Orthorhombic Mg3Sn3Cd2O8 from first principles

Mg3Sn3Cd2O8 was derived from Mg3Sn3Zn2O8 (Cmm2; itself made from Mg3ZnO4 by substitution) by replacing Zn by Cd.

Method
r2SCAN+D3(BJ): meta-GGA DFT (VASP), gave the structure
HSE06@PBE: hybrid DFT (GPAW), at the r2SCAN+D3(BJ) geometry
rev-vdW-DF2: plane-wave DFT (VASP), relaxed for itself

Computing times, on virtual CPUs of a shared Intel Xeon server
Method | k-points | One run
r2SCAN+D3(BJ) (VASP) | 6×6×4 | not given
r2SCAN+D3(BJ) (GPAW) | 6×6×4 | 11 min on 8 CPUs
rev-vdW-DF2 (VASP) | 6×6×4 | not given
r2SCAN (VASP) | 6×6×4 | not given
HSE06@PBE (GPAW) | 3×3×2 | 4.4 min on 6 CPUs
One run is the wall time to compute the 16-atom cell from scratch, at fixed geometry with those k-points, plus any analysis of its bands, orbitals and charges, which differs between methods.

A machine-learned potential finds that this structure, once disturbed, distorts and gains at least 51 meV per atom.

Structure
The crystal is orthorhombic (Cmm2). Its primitive cell in fractional coordinates:
a, b, c = 5.343, 5.343, 8.017 Å; α, β, γ = 90°, 90°, 104.39°
O 0.7399 0.2601 0.0025
O 0.7419 0.7419 0.8733
O 0.2581 0.2581 0.8733
O 0.2601 0.7399 0.0025
O 0.7626 0.2374 0.3681
O 0.7138 0.7138 0.2342
O 0.2862 0.2862 0.2342
O 0.2374 0.7626 0.3681
Mg 0.5 0.5 0.0298
Mg 0.5 0 0.2297
Mg 0 0.5 0.2297
Cd 0 0 0.0558
Cd 0 0 0.4607
Sn 0.5 0 0.7991
Sn 0 0.5 0.7991
Sn 0.5 0.5 0.4398

Properties
Band gap (eV): r2SCAN+D3(BJ) gives 0.41, HSE06@PBE gives 0.72, rev-vdW-DF2 gives 0.41
Formation energy (eV/atom): r2SCAN+D3(BJ) gives −1.812, rev-vdW-DF2 gives −1.770
Volume per atom (Å³): r2SCAN+D3(BJ) gives 13.86, rev-vdW-DF2 gives 14.30
Harmonic-mean electron mass (m_e): r2SCAN+D3(BJ) gives 0.571

In r2SCAN+D3(BJ) the gap is indirect; the valence edge is mainly O p and Sn s; the conduction edge is mainly O p and Sn p.

Stability
At 0 K, the machine-learned potential MACE-MPA-0+D3(BJ) finds it unstable against strain.